Relaxed structures: AuBr

In strained AuBr, one Au atom in 16 was replaced by Zn or Pb. All runs used one cell of 32 atoms, in which the atoms and the lattice normal to the strained plane relaxed.

AuBr (P42/ncm), under -1.6% of biaxial strain in the (001) plane, relaxed in PBE+D3(BJ) (Quantum ESPRESSO):
{"group": "P4_2/ncm", "origin": 2, "cell": {"a": 4.138, "c": 12.598}, "sites": [["Au", "4c", 0, 0, 0.5], ["Br", "4e", 0.25, 0.25, 0.1608]]}

Zn substituting for Au in AuBr (P42/ncm), under -1.6% of biaxial strain in the (001) plane, 1 in 16, spin-polarized, relaxed in PBE+D3(BJ) (Quantum ESPRESSO):
{"group": "C2/m", "cell": {"a": 11.704, "b": 11.704, "c": 13.917, "beta": 114.13}, "sites": [["Au", "2c", 0, 0, 0.5], ["Au", "4f", 0.25, 0.25, 0.5], ["Au", "4h", 0, 0.2674, 0.5], ["Au", "4i", 0.2441, 0.5, 0.51], ["Au", "8j", 0.1246, 0.3753, 0.9997], ["Au", "8j", 0.1258, 0.1251, 0.0011], ["Br", "4i", 0.0443, 0.5, 0.8399], ["Br", "4i", 0.0511, 0, 0.8417], ["Br", "4i", 0.2076, 0, 0.6498], ["Br", "4i", 0.2153, 0.5, 0.6764], ["Br", "8j", 0.0464, 0.2521, 0.3403], ["Br", "8j", 0.2036, 0.2514, 0.1599], ["Zn", "2d", 0, 0.5, 0.5]]}

Pb substituting for Au in AuBr (P42/ncm), under -1.6% of biaxial strain in the (001) plane, 1 in 16, spin-polarized, relaxed in PBE+D3(BJ) (Quantum ESPRESSO):
{"group": "C2/m", "cell": {"a": 11.706, "b": 11.704, "c": 13.95, "beta": 112.79}, "sites": [["Au", "2c", 0, 0, 0.5], ["Au", "4f", 0.25, 0.25, 0.5], ["Au", "4h", 0, 0.2471, 0.5], ["Au", "4i", 0.2414, 0, 0.49], ["Au", "8j", 0.1237, 0.3761, 0.9979], ["Au", "8j", 0.1273, 0.126, 0.0041], ["Br", "4i", 0.0468, 0.5, 0.8388], ["Br", "4i", 0.0592, 0, 0.8478], ["Br", "4i", 0.2, 0, 0.6551], ["Br", "4i", 0.2419, 0.5, 0.6839], ["Br", "8j", 0.0494, 0.2515, 0.3415], ["Br", "8j", 0.2004, 0.255, 0.1585], ["Pb", "2d", 0, 0.5, 0.5]]}
